Crystal record: Y3PdNiCuIn3 (P-6)

This crystal was modelled from Y3PdNiCuAl3 (P-6) by replacing Al by In.

r2SCAN: meta-GGA DFT, gave the structure
HSE06: hybrid DFT, relaxed for itself
PBEsol: plane-wave DFT, relaxed for itself
SevenNet-0: machine-learned potential, relaxed for itself

Computing times, on virtual CPUs of a shared AMD EPYC server
Method | k-points | One run
r2SCAN | 5×5×8 | 69 s on 1 CPU
PBEsol | 5×5×8 | 46 s on 1 CPU
r2SCAN (second run) | 5×5×8 | 56 s on 1 CPU
HSE06 | 5×5×8 | 90 s on 6 CPUs
SevenNet-0 | n/a | under 1 s on 1 CPU
One run is the wall time to compute the 9-atom cell from scratch, at fixed geometry with those k-points, plus any analysis of its bands, orbitals and charges, which differs between methods.

r2SCAN: This metal's shear constants change too much with the k-mesh or smearing to give. The properties listed below are for a state with no moment on Ni. HSE06 tends to make a metal's bands too wide and its moments too large, so a GGA is often nearer to measurement. The density of states is a broadened average over interpolated bands, and can be 20% or more from the value at the Fermi level itself.

The crystal is hexagonal (P-6). Its primitive cell in POSCAR format:
Y3PdNiCuIn3
1.0
7.5754 0 0
-3.7877 6.5605 0
0 0 3.7791
In Ni Cu Y Pd
3 1 1 3 1
Direct
0.9969 0.7483 0.5
0.7514 0.0031 0.5
0.2517 0.2486 0.5
0 0 0
0.6667 0.3333 0.5
0.4074 0.9989 0
0.5915 0.5926 0
0.0011 0.4085 0
0.3333 0.6667 0.5

At 0 K, PBEsol finds no imaginary vibration at the zone centre.

Property | Method and value
Formation energy (eV/atom) | r2SCAN gives −0.670, HSE06 gives −0.710, PBEsol gives −0.630, SevenNet-0 gives −0.613
Volume per atom (Å³) | r2SCAN gives 20.87, HSE06 gives 20.99, PBEsol gives 20.26, SevenNet-0 gives 21.19
Bulk modulus (GPa) | r2SCAN gives 90, PBEsol gives 93, SevenNet-0 gives 81
Density of states at E_F (states/eV per atom) | r2SCAN gives 0.68, HSE06 gives 0.53, PBEsol gives 0.73
Highest phonon at Γ (cm⁻¹) | HSE06 gives 190, PBEsol gives 197, SevenNet-0 gives 144

It has no band gap in r2SCAN. It has none in HSE06 either.